Relaxed structures: ZrWN

One point defect at a time was put into ZrWN: N vacancy; Zr vacancy; N interstitial. The perfect cell has 24 atoms. Its lattice was held, and the atoms relaxed.

ZrWN (P4/nmm), relaxed in r2SCAN:
{"group": "P4/nmm", "origin": 2, "cell": {"a": 3.01, "c": 9.593}, "sites": [["N", "2c", 0.25, 0.25, 0.8981], ["W", "2c", 0.25, 0.25, 0.1357], ["Zr", "2c", 0.25, 0.25, 0.6536]]}

ZrWN (P4/nmm), relaxed in r2SCAN+D3(BJ)-ATM:
{"group": "P4/nmm", "origin": 2, "cell": {"a": 3.004, "c": 9.551}, "sites": [["N", "2c", 0.25, 0.25, 0.8981], ["W", "2c", 0.25, 0.25, 0.1361], ["Zr", "2c", 0.25, 0.25, 0.6525]]}

A neutral N vacancy in ZrWN (P4/nmm), 24-atom cell, relaxed in r2SCAN:
{"group": "I4mm", "cell": {"a": 6.02, "c": 19.187}, "sites": [["N", "2a", 0, 0, 0.8028], ["N", "4b", 0, 0.5, 0.3023], ["N", "8c", 0.2487, 0.2487, 0.6985], ["W", "2a", 0, 0, 0.2063], ["W", "2a", 0, 0, 0.6847], ["W", "4b", 0, 0.5, 0.1786], ["W", "8c", 0.2291, 0.2291, 0.3112], ["Zr", "2a", 0, 0, 0.4308], ["Zr", "2a", 0, 0, 0.9179], ["Zr", "4b", 0, 0.5, 0.4242], ["Zr", "8c", 0.2485, 0.2485, 0.5766]]}

A neutral N vacancy in ZrWN (P4/nmm), 24-atom cell, relaxed in PBEsol:
{"group": "I4mm", "cell": {"a": 5.992, "c": 18.922}, "sites": [["N", "2a", 0, 0, 0.8036], ["N", "4b", 0, 0.5, 0.3032], ["N", "8c", 0.2495, 0.2495, 0.6971], ["W", "2a", 0, 0, 0.2054], ["W", "2a", 0, 0, 0.6856], ["W", "4b", 0, 0.5, 0.1809], ["W", "8c", 0.2311, 0.2311, 0.311], ["Zr", "2a", 0, 0, 0.4301], ["Zr", "2a", 0, 0, 0.9196], ["Zr", "4b", 0, 0.5, 0.4246], ["Zr", "8c", 0.2486, 0.2486, 0.5759]]}

A neutral N vacancy in ZrWN (P4/nmm), 24-atom cell, relaxed in r2SCAN+D3(BJ)-ATM:
{"group": "I4mm", "cell": {"a": 6.007, "c": 19.102}, "sites": [["N", "2a", 0, 0, 0.8029], ["N", "4b", 0, 0.5, 0.3023], ["N", "8c", 0.2486, 0.2486, 0.6984], ["W", "2a", 0, 0, 0.2061], ["W", "2a", 0, 0, 0.6844], ["W", "4b", 0, 0.5, 0.1784], ["W", "8c", 0.2292, 0.2292, 0.3115], ["Zr", "2a", 0, 0, 0.4312], ["Zr", "2a", 0, 0, 0.9185], ["Zr", "4b", 0, 0.5, 0.4247], ["Zr", "8c", 0.2488, 0.2488, 0.576]]}

A neutral Zr vacancy in ZrWN (P4/nmm), 24-atom cell, relaxed in r2SCAN:
{"group": "I4mm", "cell": {"a": 6.02, "c": 19.187}, "sites": [["N", "2a", 0, 0, 0.2914], ["N", "2a", 0, 0, 0.8036], ["N", "4b", 0, 0.5, 0.3008], ["N", "8c", 0.2484, 0.2484, 0.7002], ["W", "2a", 0, 0, 0.1809], ["W", "2a", 0, 0, 0.6828], ["W", "4b", 0, 0.5, 0.1821], ["W", "8c", 0.2357, 0.2357, 0.3194], ["Zr", "2a", 0, 0, 0.9223], ["Zr", "4b", 0, 0.5, 0.4221], ["Zr", "8c", 0.2479, 0.2479, 0.0767]]}

A neutral Zr vacancy in ZrWN (P4/nmm), 24-atom cell, relaxed in PBEsol:
{"group": "I4mm", "cell": {"a": 5.992, "c": 18.922}, "sites": [["N", "2a", 0, 0, 0.2928], ["N", "2a", 0, 0, 0.8043], ["N", "4b", 0, 0.5, 0.3019], ["N", "8c", 0.2487, 0.2487, 0.699], ["W", "2a", 0, 0, 0.1815], ["W", "2a", 0, 0, 0.6837], ["W", "4b", 0, 0.5, 0.1829], ["W", "8c", 0.2366, 0.2366, 0.3189], ["Zr", "2a", 0, 0, 0.9235], ["Zr", "4b", 0, 0.5, 0.4234], ["Zr", "8c", 0.2484, 0.2484, 0.0756]]}

A neutral Zr vacancy in ZrWN (P4/nmm), 24-atom cell, relaxed in r2SCAN+D3(BJ)-ATM:
{"group": "I4mm", "cell": {"a": 6.007, "c": 19.102}, "sites": [["N", "2a", 0, 0, 0.2916], ["N", "2a", 0, 0, 0.8037], ["N", "4b", 0, 0.5, 0.3009], ["N", "8c", 0.2484, 0.2484, 0.7002], ["W", "2a", 0, 0, 0.1807], ["W", "2a", 0, 0, 0.6825], ["W", "4b", 0, 0.5, 0.1819], ["W", "8c", 0.2357, 0.2357, 0.3197], ["Zr", "2a", 0, 0, 0.9229], ["Zr", "4b", 0, 0.5, 0.4226], ["Zr", "8c", 0.2479, 0.2479, 0.0761]]}

A neutral N interstitial in ZrWN (P4/nmm), 24-atom cell, relaxed in r2SCAN:
{"group": "I4mm", "cell": {"a": 6.02, "c": 19.187}, "sites": [["N", "2a", 0, 0, 0.1883], ["N", "2a", 0, 0, 0.4592], ["N", "2a", 0, 0, 0.9507], ["N", "4b", 0, 0.5, 0.4507], ["N", "8c", 0.2476, 0.2476, 0.0522], ["W", "2a", 0, 0, 0.0698], ["W", "2a", 0, 0, 0.5682], ["W", "4b", 0, 0.5, 0.0712], ["W", "8c", 0.2368, 0.2368, 0.4324], ["Zr", "2a", 0, 0, 0.3024], ["Zr", "2a", 0, 0, 0.8284], ["Zr", "4b", 0, 0.5, 0.3292], ["Zr", "8c", 0.2451, 0.2451, 0.6753]]}

A neutral N interstitial in ZrWN (P4/nmm), 24-atom cell, relaxed in PBEsol:
{"group": "I4mm", "cell": {"a": 5.992, "c": 18.922}, "sites": [["N", "2a", 0, 0, 0.1922], ["N", "2a", 0, 0, 0.4324], ["N", "2a", 0, 0, 0.955], ["N", "4b", 0, 0.5, 0.4514], ["N", "8c", 0.2457, 0.2457, 0.0537], ["W", "2a", 0, 0, 0.0724], ["W", "2a", 0, 0, 0.555], ["W", "4b", 0, 0.5, 0.0715], ["W", "8c", 0.244, 0.244, 0.4352], ["Zr", "2a", 0, 0, 0.3095], ["Zr", "2a", 0, 0, 0.829], ["Zr", "4b", 0, 0.5, 0.3281], ["Zr", "8c", 0.2442, 0.2442, 0.6764]]}

A neutral N interstitial in ZrWN (P4/nmm), 24-atom cell, relaxed in r2SCAN+D3(BJ)-ATM:
{"group": "I4mm", "cell": {"a": 6.007, "c": 19.102}, "sites": [["N", "2a", 0, 0, 0.1884], ["N", "2a", 0, 0, 0.4588], ["N", "2a", 0, 0, 0.9507], ["N", "4b", 0, 0.5, 0.4507], ["N", "8c", 0.2476, 0.2476, 0.0521], ["W", "2a", 0, 0, 0.07], ["W", "2a", 0, 0, 0.5682], ["W", "4b", 0, 0.5, 0.0714], ["W", "8c", 0.2371, 0.2371, 0.4322], ["Zr", "2a", 0, 0, 0.3028], ["Zr", "2a", 0, 0, 0.8278], ["Zr", "4b", 0, 0.5, 0.3288], ["Zr", "8c", 0.2448, 0.2448, 0.6758]]}
